Crystal record: Lu6IrTe2 (P-62m)

Lu6IrTe2 was modelled from La6IrTe2 (P-62m) by replacing La by Lu.

The geometry is from PBEsol (420 eV cutoff) under symmetry constraints. Values from the hybrid HSE06, the machine-learned potential MACE-MPA-0 and r2SCAN follow a separate relaxation.

Computing times, on virtual CPUs of a shared AMD EPYC server
Method | k-points | One run
PBEsol | 4×4×7 | 33 s on 1 CPU
r2SCAN | 4×4×7 | 41 s on 1 CPU
HSE06 | 4×4×7 | 59 s on 6 CPUs
MACE-MPA-0 | n/a | under 1 s on 1 CPU
One run is the wall time to compute the 9-atom cell from scratch, at fixed geometry with those k-points, plus any analysis of its bands, orbitals and charges, which differs between methods.

HSE06 tends to make a metal's bands too wide and its moments too large, so a GGA is often nearer to measurement. The density of states is a broadened average over interpolated bands, and can be 20% or more from the value at the Fermi level itself.

Property | PBEsol | HSE06 | MACE-MPA-0 | r2SCAN
Formation energy (eV/atom) | −0.819 | −0.908 | −0.875 | −0.899
Volume per atom (Å³) | 24.05 | 25.45 | 25.64 | 24.88
Density of states within 0.4 eV of E_F (states/eV per atom) | 0.86 | 0.67 | n/a | 0.79

It has no band gap in PBEsol, and the states at the Fermi level are mainly Lu d. It has none in HSE06 either.

At 0 K, PBEsol finds it unstable against strain.

The crystal is hexagonal (P-62m). Its primitive cell in POSCAR format:
Lu6IrTe2
1.0
8.0382 0 0
-4.0191 6.9613 0
0 0 3.8676
Te Lu Ir
2 6 1
Direct
0.3333 0.6667 0.5
0.6667 0.3333 0.5
0.3902 0 0
0.6098 0.6098 0
0 0.3902 0
0.7566 0 0.5
0.2434 0.2434 0.5
0 0.7566 0.5
0 0 0